Relaxed structures: BaCaZr2O6

The crystal structure of BaCaZr2O6 was changed from P4/mmm (form 1) to Amm2, Cmmm or P4/mmm (form 2). The composition was held, and the atoms and the lattice relaxed within each structure's symmetry.

BaCaZr2O6 (Cmmm), unstable to distortion according to a learned potential, relaxed in PBEsol (VASP):
{"group": "Cmmm", "cell": {"a": 8.132, "b": 8.259, "c": 4.174}, "sites": [["Ba", "2d", 0, 0, 0.5], ["Ca", "2c", 0, 0.5, 0.5], ["O", "4f", 0.25, 0.25, 0.5], ["O", "4g", 0.1937, 0.5, 0], ["O", "4i", 0, 0.2044, 0], ["Zr", "4e", 0.25, 0.25, 0]]}
